As4O2Se3S (P1)

As4O2Se3S was built from As2OS2 (P1) by replacing 75% of the S by Se in an ordered pattern.

The geometry is from r2SCAN+D3(BJ) (our DFT code, 500 eV cutoff). Values from the hybrid HSE06+D3(BJ) (our DFT code) and rVV10 (our DFT code) follow a separate relaxation.

Computing times, on virtual CPUs of a shared AMD EPYC server
Method | k-points | One run
r2SCAN+D3(BJ) (our DFT code) | 6×5×3 | 2.2 min on 1 CPU
rVV10 (our DFT code) | 6×5×3 | 72 s on 1 CPU
r2SCAN+D4 (VASP) | 6×5×3 | not given
rMGGAC (VASP) | 6×5×3 | not given
HISS (our DFT code) | 3×3×2 | 85 s on 1 CPU
HSE06+D3(BJ) (our DFT code) | 4×3×2 | 88 s on 1 CPU
One run is the wall time to compute the 10-atom cell from scratch, at fixed geometry with those k-points, plus any analysis of its bands, orbitals and charges, which differs between methods. Semilocal runs correct the energies, forces and stresses of HSE06+D3(BJ) (our DFT code) for a coarse k-mesh, and a single run's time leaves them out.

The formation energy's elemental references include the S8 molecule. HSE06+D3(BJ) (our DFT code): In tests on layered crystals, this functional made a layer's own lattice about 1% too small, and put the layers about 3% too close. The HSE06+D3(BJ) k-mesh is coarse, which can put its gap about 0.05 eV off. A review of the runs doubts the band gap, volume per atom and formation energy from PBEsol+D3(BJ) (SIESTA), as this method may have relaxed the cell to another structure than the given one.

Property | r2SCAN+D3(BJ) | HSE06+D3(BJ) | rVV10
Band gap (eV) | 0.68 | 0.86 | 0.46
Formation energy (eV/atom) | −0.472 | −0.430 | −0.485
Volume per atom (Å³) | 21.76 | 20.52 | 22.12
Bulk modulus (GPa) | n/a | 21 | 21

In r2SCAN+D3(BJ) the gap is indirect; the conduction edge is mainly As p. The hybrid HISS in our DFT code disagrees on the band gap, giving 1.20 eV. Local-orbital PBEsol+D3(BJ) in the program SIESTA disagrees on the volume per atom, giving 18.70 Å³.

At 0 K, r2SCAN+D3(BJ) finds no imaginary vibration at the zone centre.

{"space_group": "P1 (No. 1)", "abc_angstrom": [4.339, 5.564, 9.185], "angles": [79.04, 88.34, 89.5], "sites": [["O", "1a", 0.8011, 0.5915, 0.6912], ["O", "1a", 0.3092, 0.6311, 0.5536], ["S", "1a", 0.9128, 0.3336, 0.0531], ["Se", "1a", 0.8475, 0.1116, 0.4557], ["Se", "1a", 0.4023, 0.1066, 0.7792], ["Se", "1a", 0.3372, 0.8228, 0.1878], ["As", "1a", 0.0003, 0.9799, 0.9732], ["As", "1a", 0.9175, 0.6575, 0.496], ["As", "1a", 0.403, 0.5565, 0.7482], ["As", "1a", 0.2347, 0.2165, 0.2555]]}